Monoclinic Ba4SiCl4 from first principles

The starting structure is a calculated one from the Alexandria database (agm006031017).

We optimised the atoms and lattice with plane-wave PBEsol in VASP, keeping the symmetry. We then ran the hybrid HSE06 (VASP) and r2SCAN (VASP) on the result. For comparison we relaxed it with the machine-learned potential PET-MAD-S 1.6.

Computing times, on virtual CPUs of a shared Intel Xeon server
Method | k-points | One run
PBEsol (VASP) | 5×5×5 | 4.4 min on 6 CPUs
r2SCAN (VASP) | 5×5×5 | 16 min on 4 CPUs
LMBJ (VASP) | 5×5×5 | 16 min on 2 CPUs
HSE06 (VASP) | 3×3×3 | 5.2 min on 16 CPUs
PET-MAD-S 1.6 | n/a | under 1 s on 1 CPU
One run is the wall time to compute the 9-atom cell from scratch, at fixed geometry with those k-points, plus any analysis of its bands, orbitals and charges, which differs between methods.

The crystal is monoclinic, C2/m (No. 12), with a = 15.357 Å, b = 4.654 Å, c = 11.427 Å, β = 122.0°. Its sites are Si 2a (0, 0, 0); Cl 4i (0.7965, 0, 0.1864), 4i (0.3665, 0, 0.6115); Ba 4i (0.2093, 0, 0.2854), 4i (0.4187, 0, 0.1101).

Property | Method and value
Band gap (eV) | PBEsol gives 0.18, HSE06 gives 0.72, r2SCAN gives 0.38
Formation energy (eV/atom) | PBEsol gives −1.840, PET-MAD-S 1.6 gives −2.111
Volume per atom (Å³) | PBEsol gives 38.47, PET-MAD-S 1.6 gives 40.33
Bulk modulus (GPa) | PET-MAD-S 1.6 gives 18

LMBJ in the program VASP disagrees on the band gap, giving 1.03 eV.

At 0 K, PET-MAD-S 1.6 finds no imaginary vibration in a supercell of 36 atoms.